Relaxed structures: Zr4AlN3

In Zr4AlN3, one N atom in 18 (site 1 of 2) was replaced by C, O or S. All runs used one cell of 48 atoms, in which the atoms and the lattice relaxed.

Zr4AlN3 (P63/mmc), relaxed in HSE06:
{"group": "P6_3/mmc", "cell": {"a": 3.225, "c": 24.916}, "sites": [["Al", "2d", "1/3", "2/3", 0.75], ["N", "2a", 0, 0, 0], ["N", "4f", "1/3", "2/3", 0.1052], ["Zr", "4e", 0, 0, 0.1568], ["Zr", "4f", "1/3", "2/3", 0.5546]]}

Zr4AlN3 (P63/mmc), relaxed in HSE12s:
{"group": "P6_3/mmc", "cell": {"a": 3.221, "c": 24.893}, "sites": [["Al", "2c", "1/3", "2/3", 0.25], ["N", "2a", 0, 0, 0], ["N", "4f", "1/3", "2/3", 0.6051], ["Zr", "4e", 0, 0, 0.1567], ["Zr", "4f", "1/3", "2/3", 0.0545]]}

C substituting for N (site 1 of 2) in Zr4AlN3 (P63/mmc), 1 in 18, relaxed in r2SCAN:
{"group": "P-31m", "cell": {"a": 5.617, "c": 25.041}, "sites": [["Al", "6k", 0, 0.3344, 0.7496], ["C", "1a", 0, 0, 0], ["N", "1b", 0, 0, 0.5], ["N", "2c", "1/3", "2/3", 0], ["N", "2d", "1/3", "2/3", 0.5], ["N", "6k", 0, 0.3323, 0.1059], ["N", "6k", 0, 0.3332, 0.3949], ["Zr", "2e", 0, 0, 0.1584], ["Zr", "2e", 0, 0, 0.343], ["Zr", "4h", "1/3", "2/3", 0.1577], ["Zr", "4h", "1/3", "2/3", 0.3432], ["Zr", "6k", 0, 0.3306, 0.9455], ["Zr", "6k", 0, 0.3331, 0.5545]]}

C substituting for N (site 1 of 2) in Zr4AlN3 (P63/mmc), 1 in 18, relaxed in PBEsol:
{"group": "P-31m", "cell": {"a": 5.576, "c": 24.872}, "sites": [["Al", "6k", 0, 0.3338, 0.7497], ["C", "1a", 0, 0, 0], ["N", "1b", 0, 0, 0.5], ["N", "2c", "1/3", "2/3", 0], ["N", "2d", "1/3", "2/3", 0.5], ["N", "6k", 0, 0.3322, 0.1065], ["N", "6k", 0, 0.3332, 0.3943], ["Zr", "2e", 0, 0, 0.1578], ["Zr", "2e", 0, 0, 0.3435], ["Zr", "4h", "1/3", "2/3", 0.1573], ["Zr", "4h", "1/3", "2/3", 0.3437], ["Zr", "6k", 0, 0.3316, 0.9456], ["Zr", "6k", 0, 0.3332, 0.5543]]}

C substituting for N (site 1 of 2) in Zr4AlN3 (P63/mmc), 1 in 18, relaxed in HSE06:
{"group": "P-31m", "cell": {"a": 5.592, "c": 24.925}, "sites": [["Al", "6k", 0, 0.3342, 0.7497], ["C", "1a", 0, 0, 0], ["N", "1b", 0, 0, 0.5], ["N", "2c", "1/3", "2/3", 0], ["N", "2d", "1/3", "2/3", 0.5], ["N", "6k", 0, 0.3322, 0.1058], ["N", "6k", 0, 0.3331, 0.3949], ["Zr", "2e", 0, 0, 0.1582], ["Zr", "2e", 0, 0, 0.3432], ["Zr", "4h", "1/3", "2/3", 0.1575], ["Zr", "4h", "1/3", "2/3", 0.3435], ["Zr", "6k", 0, 0.3306, 0.9454], ["Zr", "6k", 0, 0.3331, 0.5546]]}

C substituting for N (site 1 of 2) in Zr4AlN3 (P63/mmc), 1 in 18, relaxed in HSE12s:
{"group": "P-31m", "cell": {"a": 5.586, "c": 24.905}, "sites": [["Al", "6k", 0, 0.3341, 0.7496], ["C", "1a", 0, 0, 0], ["N", "1b", 0, 0, 0.5], ["N", "2c", "1/3", "2/3", 0], ["N", "2d", "1/3", "2/3", 0.5], ["N", "6k", 0, 0.3323, 0.1056], ["N", "6k", 0, 0.3332, 0.3951], ["Zr", "2e", 0, 0, 0.158], ["Zr", "2e", 0, 0, 0.3434], ["Zr", "4h", "1/3", "2/3", 0.1573], ["Zr", "4h", "1/3", "2/3", 0.3437], ["Zr", "6k", 0, 0.3306, 0.9455], ["Zr", "6k", 0, 0.3331, 0.5544]]}

O substituting for N (site 1 of 2) in Zr4AlN3 (P63/mmc), 1 in 18, relaxed in r2SCAN:
{"group": "P-31m", "cell": {"a": 5.614, "c": 25.028}, "sites": [["Al", "6k", 0, 0.3295, 0.7499], ["N", "1b", 0, 0, 0.5], ["N", "2c", "1/3", "2/3", 0], ["N", "2d", "1/3", "2/3", 0.5], ["N", "6k", 0, 0.3326, 0.1054], ["N", "6k", 0, 0.3337, 0.3948], ["O", "1a", 0, 0, 0], ["Zr", "2e", 0, 0, 0.156], ["Zr", "2e", 0, 0, 0.3433], ["Zr", "4h", "1/3", "2/3", 0.158], ["Zr", "4h", "1/3", "2/3", 0.3427], ["Zr", "6k", 0, 0.3336, 0.5545], ["Zr", "6k", 0, 0.3451, 0.9445]]}

O substituting for N (site 1 of 2) in Zr4AlN3 (P63/mmc), 1 in 18, relaxed in PBEsol:
{"group": "P-31m", "cell": {"a": 5.572, "c": 24.861}, "sites": [["Al", "6k", 0, 0.3305, 0.7499], ["N", "1b", 0, 0, 0.5], ["N", "2c", "1/3", "2/3", 0], ["N", "2d", "1/3", "2/3", 0.5], ["N", "6k", 0, 0.3331, 0.106], ["N", "6k", 0, 0.3336, 0.3942], ["O", "1a", 0, 0, 0], ["Zr", "2e", 0, 0, 0.1557], ["Zr", "2e", 0, 0, 0.3437], ["Zr", "4h", "1/3", "2/3", 0.1572], ["Zr", "4h", "1/3", "2/3", 0.3433], ["Zr", "6k", 0, 0.3335, 0.5543], ["Zr", "6k", 0, 0.3431, 0.9447]]}

O substituting for N (site 1 of 2) in Zr4AlN3 (P63/mmc), 1 in 18, relaxed in HSE06:
{"group": "P-31m", "cell": {"a": 5.589, "c": 24.917}, "sites": [["Al", "6k", 0, 0.33, 0.7498], ["N", "1b", 0, 0, 0.5], ["N", "2c", "1/3", "2/3", 0], ["N", "2d", "1/3", "2/3", 0.5], ["N", "6k", 0, 0.3328, 0.1054], ["N", "6k", 0, 0.3337, 0.3948], ["O", "1a", 0, 0, 0], ["Zr", "2e", 0, 0, 0.1556], ["Zr", "2e", 0, 0, 0.3436], ["Zr", "4h", "1/3", "2/3", 0.1577], ["Zr", "4h", "1/3", "2/3", 0.3431], ["Zr", "6k", 0, 0.3336, 0.5545], ["Zr", "6k", 0, 0.3452, 0.9444]]}

O substituting for N (site 1 of 2) in Zr4AlN3 (P63/mmc), 1 in 18, relaxed in HSE12s:
{"group": "P-31m", "cell": {"a": 5.581, "c": 24.893}, "sites": [["Al", "6k", 0, 0.3301, 0.7499], ["N", "1b", 0, 0, 0.5], ["N", "2c", "1/3", "2/3", 0], ["N", "2d", "1/3", "2/3", 0.5], ["N", "6k", 0, 0.3328, 0.1052], ["N", "6k", 0, 0.3337, 0.395], ["O", "1a", 0, 0, 0], ["Zr", "2e", 0, 0, 0.1555], ["Zr", "2e", 0, 0, 0.3437], ["Zr", "4h", "1/3", "2/3", 0.1575], ["Zr", "4h", "1/3", "2/3", 0.3432], ["Zr", "6k", 0, 0.3336, 0.5544], ["Zr", "6k", 0, 0.3451, 0.9446]]}

S substituting for N (site 1 of 2) in Zr4AlN3 (P63/mmc), 1 in 18, relaxed in r2SCAN:
{"group": "P-31m", "cell": {"a": 5.652, "c": 25.146}, "sites": [["Al", "6k", 0, 0.3311, 0.7475], ["N", "1b", 0, 0, 0.5], ["N", "2c", "1/3", "2/3", 0], ["N", "2d", "1/3", "2/3", 0.5], ["N", "6k", 0, 0.3262, 0.1097], ["N", "6k", 0, 0.3336, 0.3958], ["S", "1a", 0, 0, 0], ["Zr", "2e", 0, 0, 0.1589], ["Zr", "2e", 0, 0, 0.3447], ["Zr", "4h", "1/3", "2/3", 0.1611], ["Zr", "4h", "1/3", "2/3", 0.3444], ["Zr", "6k", 0, 0.3335, 0.554], ["Zr", "6k", 0, 0.3597, 0.9407]]}

S substituting for N (site 1 of 2) in Zr4AlN3 (P63/mmc), 1 in 18, relaxed in PBEsol:
{"group": "P-31m", "cell": {"a": 5.608, "c": 24.977}, "sites": [["Al", "6k", 0, 0.3319, 0.7475], ["N", "1b", 0, 0, 0.5], ["N", "2c", "1/3", "2/3", 0], ["N", "2d", "1/3", "2/3", 0.5], ["N", "6k", 0, 0.3269, 0.1101], ["N", "6k", 0, 0.3335, 0.3952], ["S", "1a", 0, 0, 0], ["Zr", "2e", 0, 0, 0.1587], ["Zr", "2e", 0, 0, 0.3451], ["Zr", "4h", "1/3", "2/3", 0.1603], ["Zr", "4h", "1/3", "2/3", 0.3449], ["Zr", "6k", 0, 0.3334, 0.5538], ["Zr", "6k", 0, 0.3571, 0.941]]}

S substituting for N (site 1 of 2) in Zr4AlN3 (P63/mmc), 1 in 18, relaxed in HSE06:
{"group": "P-31m", "cell": {"a": 5.626, "c": 25.034}, "sites": [["Al", "6k", 0, 0.3315, 0.7475], ["N", "1b", 0, 0, 0.5], ["N", "2c", "1/3", "2/3", 0], ["N", "2d", "1/3", "2/3", 0.5], ["N", "6k", 0, 0.3265, 0.1096], ["N", "6k", 0, 0.3337, 0.3958], ["S", "1a", 0, 0, 0], ["Zr", "2e", 0, 0, 0.1585], ["Zr", "2e", 0, 0, 0.345], ["Zr", "4h", "1/3", "2/3", 0.1607], ["Zr", "4h", "1/3", "2/3", 0.3447], ["Zr", "6k", 0, 0.3335, 0.554], ["Zr", "6k", 0, 0.3593, 0.9407]]}

S substituting for N (site 1 of 2) in Zr4AlN3 (P63/mmc), 1 in 18, relaxed in HSE12s:
{"group": "P-31m", "cell": {"a": 5.619, "c": 25.011}, "sites": [["Al", "6k", 0, 0.3315, 0.7475], ["N", "1b", 0, 0, 0.5], ["N", "2c", "1/3", "2/3", 0], ["N", "2d", "1/3", "2/3", 0.5], ["N", "6k", 0, 0.3266, 0.1094], ["N", "6k", 0, 0.3337, 0.396], ["S", "1a", 0, 0, 0], ["Zr", "2e", 0, 0, 0.1583], ["Zr", "2e", 0, 0, 0.3451], ["Zr", "4h", "1/3", "2/3", 0.1606], ["Zr", "4h", "1/3", "2/3", 0.3448], ["Zr", "6k", 0, 0.3335, 0.5539], ["Zr", "6k", 0, 0.3593, 0.9409]]}
